Relaxed structures: BaRuO3

In BaRuO3, one Ru atom in 6 (site 2 of 2) was replaced by Fe or Sb. All runs used one cell of 30 atoms, in which the atoms and the lattice relaxed.

BaRuO3 (P63/mmc), relaxed in r2SCAN+rVV10:
{"group": "P6_3/mmc", "cell": {"a": 5.692, "c": 13.949}, "sites": [["Ba", "2b", 0, 0, 0.25], ["Ba", "4f", "1/3", "2/3", 0.0891], ["O", "6h", 0.0192, 0.5096, 0.75], ["O", "12k", 0.1651, 0.3301, 0.5808], ["Ru", "2a", 0, 0, 0], ["Ru", "4f", "1/3", "2/3", 0.6602]]}

Fe substituting for Ru (site 2 of 2) in BaRuO3 (P63/mmc), 1 in 6, spin-polarized, relaxed in r2SCAN:
30
Lattice="5.7266 0 0 -2.8633 4.9594 0 0 0 14.044" pbc="T T T"
Ru 0 0 0.028
O 1.408 0.813 1.127
O 4.319 0.813 1.127
O 2.863 3.334 1.127
Ba 0 3.306 1.278
Ru 2.863 1.653 2.264
Ba 0 0 3.518
O 2.863 0.092 3.503
O 1.511 2.434 3.503
O 4.215 2.434 3.503
Ru 2.863 1.653 4.758
Ba 0 3.306 5.74
O 1.429 0.825 5.885
O 4.298 0.825 5.885
O 2.863 3.309 5.885
Ru 0 0 7.003
O 0 1.626 8.146
O -1.455 4.146 8.146
O 1.455 4.146 8.146
Ba 2.863 1.653 8.302
Fe 0 3.306 9.098
Ba 0 0 10.512
O -1.298 2.557 10.602
O 1.298 2.557 10.602
O 0 4.805 10.602
Ru 0 3.306 11.803
Ba 2.863 1.653 12.772
O 0 1.643 12.924
O -1.44 4.138 12.924
O 1.44 4.138 12.924

Fe substituting for Ru (site 2 of 2) in BaRuO3 (P63/mmc), 1 in 6, spin-polarized, relaxed in PBEsol (doubtful):
30
Lattice="5.6666 0 0 -2.8333 4.9074 0 0 0 13.9367" pbc="T T T"
O 1.397 0.807 1.126
O 4.269 0.807 1.126
O 2.833 3.294 1.126
Ba 0 3.272 1.227
Ru 2.833 1.636 2.221
Ba 0 0 3.475
O 2.833 0.101 3.479
O 1.504 2.403 3.479
O 4.163 2.403 3.479
Ru 2.833 1.636 4.749
Ba 0 3.272 5.743
O 1.417 0.818 5.842
O 4.25 0.818 5.842
O 2.833 3.271 5.842
Ru 0 0 6.952
O 0 1.613 8.082
O -1.436 4.101 8.082
O 1.436 4.101 8.082
Ba 2.833 1.636 8.286
Fe 0 3.272 9.071
Ba 0 0 10.426
O -1.303 2.519 10.5
O 1.303 2.519 10.5
O 0 4.776 10.5
Ru 0 3.272 11.709
Ba 2.833 1.636 12.654
O 0 1.621 12.828
O -1.43 4.097 12.828
O 1.43 4.097 12.828
Ru 0 0 13.935

Fe substituting for Ru (site 2 of 2) in BaRuO3 (P63/mmc), 1 in 6, spin-polarized, relaxed in r2SCAN+rVV10:
30
Lattice="5.7038 0 0 -2.8519 4.9397 0 0 0 13.9939" pbc="T T T"
Ru 0 0 0.026
O 1.404 0.811 1.124
O 4.3 0.811 1.124
O 2.852 3.318 1.124
Ba 0 3.293 1.276
Ru 2.852 1.647 2.256
Ba 0 0 3.505
O 2.852 0.084 3.491
O 1.498 2.428 3.491
O 4.206 2.428 3.491
Ru 2.852 1.647 4.741
Ba 0 3.293 5.72
O 1.424 0.822 5.864
O 4.28 0.822 5.864
O 2.852 3.295 5.864
Ru 0 0 6.978
O 0 1.62 8.119
O -1.449 4.129 8.119
O 1.449 4.129 8.119
Ba 2.852 1.647 8.281
Fe 0 3.293 9.07
Ba 0 0 10.474
O -1.3 2.543 10.561
O 1.3 2.543 10.561
O 0 4.794 10.561
Ru 0 3.293 11.76
Ba 2.852 1.647 12.726
O 0 1.637 12.876
O -1.434 4.121 12.876
O 1.434 4.121 12.876

Fe substituting for Ru (site 2 of 2) in BaRuO3 (P63/mmc), 1 in 6, spin-polarized, relaxed in HSE06:
30
Lattice="5.7159 0 0 -2.858 4.9501 0 0 0 14.0109" pbc="T T T"
Ru 0 0 0.015
O 1.414 0.817 1.087
O 4.302 0.817 1.087
O 2.858 3.317 1.087
Ba 0 3.3 1.247
Ru 2.858 1.65 2.262
Ba 0 0 3.438
O 2.858 0.118 3.544
O 1.531 2.416 3.544
O 4.184 2.416 3.544
Ru 2.858 1.65 4.772
Ba 0 3.3 5.718
O 1.42 0.82 5.88
O 4.296 0.82 5.88
O 2.858 3.311 5.88
Ru 0 0 6.995
O 0 1.608 8.116
O -1.465 4.146 8.116
O 1.465 4.146 8.116
Ba 2.858 1.65 8.332
Fe 0 3.3 9.095
Ba 0 0 10.532
O -1.285 2.558 10.566
O 1.285 2.558 10.566
O 0 4.784 10.566
Ru 0 3.3 11.784
Ba 2.858 1.65 12.769
O 0 1.664 12.874
O -1.416 4.118 12.874
O 1.416 4.118 12.874

Sb substituting for Ru (site 2 of 2) in BaRuO3 (P63/mmc), 1 in 6, relaxed in r2SCAN:
30
Lattice="5.7535 0 0 -2.8767 4.9826 0 0 0 14.133" pbc="T T T"
Ru 0 0 0.013
O 1.418 0.819 1.155
O 4.336 0.819 1.155
O 2.877 3.345 1.155
Ba 0 3.322 1.282
Ru 2.877 1.661 2.264
Ba 0 0 3.486
O 2.877 0.113 3.534
O 1.536 2.435 3.534
O 4.217 2.435 3.534
Ru 2.877 1.661 4.791
Ba 0 3.322 5.695
O 1.447 0.835 5.917
O 4.306 0.835 5.917
O 2.877 3.312 5.917
Ru 0 0 6.948
O 0 1.663 8.222
O -1.436 4.151 8.222
O 1.436 4.151 8.222
Ba 2.877 1.661 8.256
Sb 0 3.322 9.259
O -1.306 2.568 10.608
O 1.306 2.568 10.608
O 0 4.829 10.608
Ba 0 0 10.656
Ru 0 3.322 12.012
Ba 2.877 1.661 12.897
O 0 1.613 13.02
O -1.48 4.176 13.02
O 1.48 4.176 13.02

Sb substituting for Ru (site 2 of 2) in BaRuO3 (P63/mmc), 1 in 6, relaxed in PBEsol:
30
Lattice="5.7059 0 0 -2.853 4.9415 0 0 0 14.0829" pbc="T T T"
Ru 0 0 0.02
O 1.405 0.811 1.154
O 4.301 0.811 1.154
O 2.853 3.32 1.154
Ba 0 3.294 1.269
Ru 2.853 1.647 2.245
Ba 0 0 3.462
O 2.853 0.107 3.518
O 1.519 2.417 3.518
O 4.187 2.417 3.518
Ru 2.853 1.647 4.778
Ba 0 3.294 5.656
O 1.439 0.831 5.898
O 4.267 0.831 5.898
O 2.853 3.28 5.898
Ru 0 0 6.913
O 0 1.619 8.189
Ba 2.853 1.647 8.208
O -1.451 4.132 8.189
O 1.451 4.132 8.189
Sb 0 3.294 9.22
Ba 0 0 10.638
O -1.304 2.542 10.591
O 1.304 2.542 10.591
O 0 4.8 10.591
Ru 0 3.294 11.969
Ba 2.853 1.647 12.862
O 0 1.595 12.971
O -1.472 4.144 12.971
O 1.472 4.144 12.971

Sb substituting for Ru (site 2 of 2) in BaRuO3 (P63/mmc), 1 in 6, relaxed in r2SCAN+rVV10:
30
Lattice="5.7305 0 0 -2.8652 4.9627 0 0 0 14.0825" pbc="T T T"
Ru 0 0 0.014
O 1.413 0.816 1.151
O 4.317 0.816 1.151
O 2.865 3.331 1.151
Ba 0 3.308 1.282
Ru 2.865 1.654 2.257
Ba 0 0 3.477
O 2.865 0.102 3.521
O 1.521 2.43 3.521
O 4.209 2.43 3.521
Ru 2.865 1.654 4.773
Ba 0 3.308 5.674
O 1.442 0.833 5.894
O 4.288 0.833 5.894
O 2.865 3.298 5.894
Ru 0 0 6.925
O 0 1.654 8.192
Ba 2.865 1.654 8.232
O -1.433 4.136 8.192
O 1.433 4.136 8.192
Sb 0 3.308 9.227
Ba 0 0 10.619
O -1.308 2.553 10.569
O 1.308 2.553 10.569
O 0 4.819 10.569
Ru 0 3.308 11.97
Ba 2.865 1.654 12.847
O 0 1.605 12.973
O -1.475 4.16 12.973
O 1.475 4.16 12.973

Sb substituting for Ru (site 2 of 2) in BaRuO3 (P63/mmc), 1 in 6, relaxed in HSE06:
30
Lattice="5.7397 0 0 -2.8698 4.9707 0 0 0 14.0041" pbc="T T T"
Ru 0 0 0.015
O 1.421 0.82 1.123
O 4.319 0.82 1.123
O 2.87 3.33 1.123
Ba 0 3.314 1.269
Ru 2.87 1.657 2.284
Ba 0 0 3.43
O 2.87 0.104 3.516
O 1.525 2.434 3.516
O 4.215 2.434 3.516
Ru 2.87 1.657 4.73
Ba 0 3.314 5.635
O 1.445 0.834 5.867
O 4.295 0.834 5.867
O 2.87 3.302 5.867
Ru 0 0 6.872
O 0 1.663 8.135
O -1.43 4.139 8.135
O 1.43 4.139 8.135
Ba 2.87 1.657 8.198
Sb 0 3.314 9.175
O -1.298 2.564 10.515
O 1.298 2.564 10.515
O 0 4.813 10.515
Ba 0 0 10.557
Ru 0 3.314 11.908
Ba 2.87 1.657 12.792
O 0 1.602 12.908
O -1.483 4.17 12.908
O 1.483 4.17 12.908
